Relaxed structures: PtSi

Biaxial strain was applied to PtSi in the (001) plane. Positive strain is tensile. The atoms and the rest of the lattice relaxed, so that the only stress is the imposed one.

PtSi (Pnma), -1.2% biaxial strain in the (001) plane, relaxed in r2SCAN (VASP):
{"group": "Pnma", "cell": {"a": 5.554, "b": 3.57, "c": 6.013}, "sites": [["Pt", "4c", 0.0044, 0.75, 0.1932], ["Si", "4c", 0.1774, 0.25, 0.4195]]}

PtSi (Pnma), -1.2% biaxial strain in the (001) plane, relaxed in PBEsol (VASP):
{"group": "Pnma", "cell": {"a": 5.518, "b": 3.564, "c": 5.984}, "sites": [["Pt", "4c", 0.0005, 0.75, 0.1915], ["Si", "4c", 0.1771, 0.25, 0.4179]]}

PtSi (Pnma), -2.4% biaxial strain in the (001) plane, relaxed in r2SCAN (VASP):
{"group": "Pnma", "cell": {"a": 5.486, "b": 3.527, "c": 6.087}, "sites": [["Pt", "4c", 0.0027, 0.75, 0.1928], ["Si", "4c", 0.1772, 0.25, 0.4216]]}

PtSi (Pnma), -2.4% biaxial strain in the (001) plane, relaxed in PBEsol (VASP):
{"group": "Pnma", "cell": {"a": 5.451, "b": 3.521, "c": 6.061}, "sites": [["Pt", "4c", 0.0006, 0.25, 0.8091], ["Si", "4c", 0.1765, 0.25, 0.4203]]}

PtSi (Pnma), -3.6% biaxial strain in the (001) plane, relaxed in r2SCAN (VASP):
{"group": "Pnma", "cell": {"a": 5.419, "b": 3.484, "c": 6.165}, "sites": [["Pt", "4c", 0.0012, 0.75, 0.1922], ["Si", "4c", 0.1768, 0.25, 0.4238]]}

PtSi (Pnma), -3.6% biaxial strain in the (001) plane, relaxed in PBEsol (VASP):
{"group": "Pnma", "cell": {"a": 5.384, "b": 3.478, "c": 6.144}, "sites": [["Pt", "4c", 0.0016, 0.25, 0.8096], ["Si", "4c", 0.1758, 0.25, 0.4227]]}

PtSi (Pnma), -3.6% biaxial strain in the (001) plane, other dimensions held, relaxed in r2SCAN (VASP):
{"group": "Pnma", "cell": {"a": 5.419, "b": 3.484, "c": 5.946}, "sites": [["Pt", "4c", 0.002, 0.25, 0.8095], ["Si", "4c", 0.1738, 0.25, 0.4212]]}

PtSi (Pnma), -3.6% biaxial strain in the (001) plane, other dimensions held, relaxed in PBEsol (VASP):
{"group": "Pnma", "cell": {"a": 5.384, "b": 3.478, "c": 5.913}, "sites": [["Pt", "4c", 0.0049, 0.25, 0.8112], ["Si", "4c", 0.1729, 0.25, 0.4198]]}
